Computed properties of FeNi2 (P-6m2)

This crystal was derived from FeCo2 (P-6m2; itself made from Co by substitution) by replacing Co by Ni.

Method
The geometry is from PBE (VASP, 450 eV cutoff) under symmetry constraints. Values from the machine-learned potential PET-OMat-S and r2SCAN (VASP) follow a separate relaxation.

Computing times, on virtual CPUs of a shared server
Method | k-points | One run
PBE (VASP) | 19×19×3 | 2.6 min on 2 CPUs
r2SCAN (VASP) | 19×19×3 | 2.8 min on 12 CPUs
PET-OMat-S | n/a | under 1 s on 1 CPU
One run is the wall time to compute the 6-atom cell from scratch, at fixed geometry with those k-points, plus any analysis of its bands, orbitals and charges, which differs between methods.

The density of states is a broadened average over interpolated bands, and can be 20% or more from the value at the Fermi level itself. Bulk FeNi2 (FeNi2) was computed with parallel spins. At its relaxed geometry under PBE, the lower of two antiparallel starts ends about 15 meV per magnetic atom higher, and no other order was tried.

Structure
The crystal is hexagonal (P-6m2). Its primitive cell in extended XYZ format, in Å:
6
Lattice="2.506 0 0 -1.253 2.1703 0 0 0 12.3042" pbc="T T T"
Fe 0 0 8.222
Fe 0 0 4.082
Ni 0 1.447 10.254
Ni 0 0 0
Ni 0 1.447 2.05
Ni 0 1.447 6.152

Properties
Property | PBE | PET-OMat-S | r2SCAN
Formation energy (eV/atom) | 0.000 | −0.004 | n/a
Spin moment per atom (μB) | 1.27 | n/a | 1.37
Volume per atom (Å³) | 11.15 | 11.07 | 10.94
Bulk modulus (GPa) | n/a | 164 | n/a
Density of states within 0.4 eV of E_F (states/eV per atom) | 1.13 | n/a | 0.88

It has no band gap in PBE, and the states at the Fermi level are mainly Ni d and Fe d.

Stability
At 0 K, PET-OMat-S finds no imaginary vibration at the zone centre.